Relaxed structures: Ca2Pt2Cd

In Ca2Pt2Cd, a fraction x of the Ca atoms was replaced by Y. Every composition used one cell of 10 atoms with 4 of these sites, and the atoms and the lattice relaxed.

Ca2Pt2Cd (C2/m), relaxed in r2SCAN:
{"group": "C2/m", "cell": {"a": 7.368, "b": 8.52, "c": 4.444, "beta": 127.05}, "sites": [["Ca", "4g", 0, 0.2986, 0], ["Cd", "2c", 0, 0, 0.5], ["Pt", "4i", 0.2254, 0.5, 0.7254]]}

Ca2Pt2Cd (C2/m), relaxed in PBEsol:
{"group": "C2/m", "cell": {"a": 7.299, "b": 8.454, "c": 4.435, "beta": 127.42}, "sites": [["Ca", "4g", 0, 0.2989, 0], ["Cd", "2c", 0, 0, 0.5], ["Pt", "4i", 0.2272, 0.5, 0.7275]]}

Ca2Pt2Cd (C2/m), relaxed in HSE06:
{"group": "C2/m", "cell": {"a": 7.39, "b": 8.582, "c": 4.461, "beta": 127.08}, "sites": [["Ca", "4g", 0, 0.299, 0], ["Cd", "2c", 0, 0, 0.5], ["Pt", "4i", 0.2264, 0.5, 0.7263]]}

Ca3YPt4Cd2 (C2), relaxed in PBEsol:
{"group": "C2", "cell": {"a": 7.318, "b": 8.347, "c": 7.321, "beta": 105.32}, "sites": [["Ca", "2a", 0, 0.2954, 0], ["Ca", "2b", 0, 0.2034, 0.5], ["Ca", "2b", 0, 0.8016, 0.5], ["Cd", "4c", 0.2497, 0.9977, 0.2576], ["Pt", "4c", 0.1336, 0.5083, 0.3543], ["Pt", "4c", 0.1383, 0.995, 0.8725], ["Y", "2a", 0, 0.6975, 0]]}

Ca3YPt4Cd2 (C2), relaxed in HSE06:
{"group": "C2", "cell": {"a": 7.416, "b": 8.459, "c": 7.404, "beta": 105.87}, "sites": [["Ca", "2a", 0, 0.2954, 0], ["Ca", "2b", 0, 0.2031, 0.5], ["Ca", "2b", 0, 0.8017, 0.5], ["Cd", "4c", 0.2493, 0.4978, 0.7418], ["Pt", "4c", 0.134, 0.5088, 0.3522], ["Pt", "4c", 0.1377, 0.9946, 0.8732], ["Y", "2a", 0, 0.6974, 0]]}

CaYPt2Cd (C2), relaxed in r2SCAN:
{"group": "C2", "cell": {"a": 7.407, "b": 8.289, "c": 4.473, "beta": 127.13}, "sites": [["Ca", "2a", 0, 0.7019, 0], ["Cd", "2b", 0, 0.0061, 0.5], ["Pt", "4c", 0.2265, 0.4964, 0.7269], ["Y", "2a", 0, 0.2991, 0]]}

CaYPt2Cd (C2), relaxed in PBEsol:
{"group": "C2", "cell": {"a": 7.333, "b": 8.218, "c": 4.459, "beta": 127.44}, "sites": [["Ca", "2a", 0, 0.2984, 0], ["Cd", "2b", 0, 0.9944, 0.5], ["Pt", "4c", 0.2279, 0.5032, 0.7277], ["Y", "2a", 0, 0.7007, 0]]}

CaYPt2Cd (C2), relaxed in HSE06:
{"group": "C2", "cell": {"a": 7.412, "b": 8.317, "c": 4.494, "beta": 127.27}, "sites": [["Ca", "2a", 0, 0.7016, 0], ["Cd", "2b", 0, 0.0055, 0.5], ["Pt", "4c", 0.2279, 0.4967, 0.7284], ["Y", "2a", 0, 0.2995, 0]]}

CaY3Pt4Cd2 (C2), relaxed in PBEsol:
{"group": "C2", "cell": {"a": 7.34, "b": 8.158, "c": 7.334, "beta": 104.5}, "sites": [["Ca", "2a", 0, 0.2959, 0], ["Cd", "4c", 0.2489, 0.4967, 0.7552], ["Pt", "4c", 0.1335, 0.9961, 0.8582], ["Pt", "4c", 0.1381, 0.5069, 0.3696], ["Y", "2a", 0, 0.6993, 0], ["Y", "2b", 0, 0.2043, 0.5], ["Y", "2b", 0, 0.8011, 0.5]]}

CaY3Pt4Cd2 (C2), relaxed in HSE06:
{"group": "C2", "cell": {"a": 7.417, "b": 8.243, "c": 7.418, "beta": 104.69}, "sites": [["Ca", "2a", 0, 0.2955, 0], ["Cd", "4c", 0.2493, 0.4965, 0.7557], ["Pt", "4c", 0.1339, 0.9958, 0.8574], ["Pt", "4c", 0.1382, 0.5077, 0.3705], ["Y", "2a", 0, 0.6989, 0], ["Y", "2b", 0, 0.2045, 0.5], ["Y", "2b", 0, 0.8012, 0.5]]}

Y2Pt2Cd (C2/m), relaxed in r2SCAN:
{"group": "C2/m", "cell": {"a": 7.422, "b": 8.151, "c": 4.544, "beta": 127.74}, "sites": [["Cd", "2c", 0, 0, 0.5], ["Pt", "4i", 0.2264, 0.5, 0.7269], ["Y", "4g", 0, 0.2973, 0]]}

Y2Pt2Cd (C2/m), relaxed in PBEsol:
{"group": "C2/m", "cell": {"a": 7.342, "b": 8.078, "c": 4.524, "beta": 127.99}, "sites": [["Cd", "2c", 0, 0, 0.5], ["Pt", "4i", 0.2283, 0.5, 0.7291], ["Y", "4g", 0, 0.2983, 0]]}

Y2Pt2Cd (C2/m), relaxed in HSE06:
{"group": "C2/m", "cell": {"a": 7.416, "b": 8.152, "c": 4.576, "beta": 128.07}, "sites": [["Cd", "2c", 0, 0, 0.5], ["Pt", "4i", 0.2285, 0.5, 0.7282], ["Y", "4g", 0, 0.2979, 0]]}
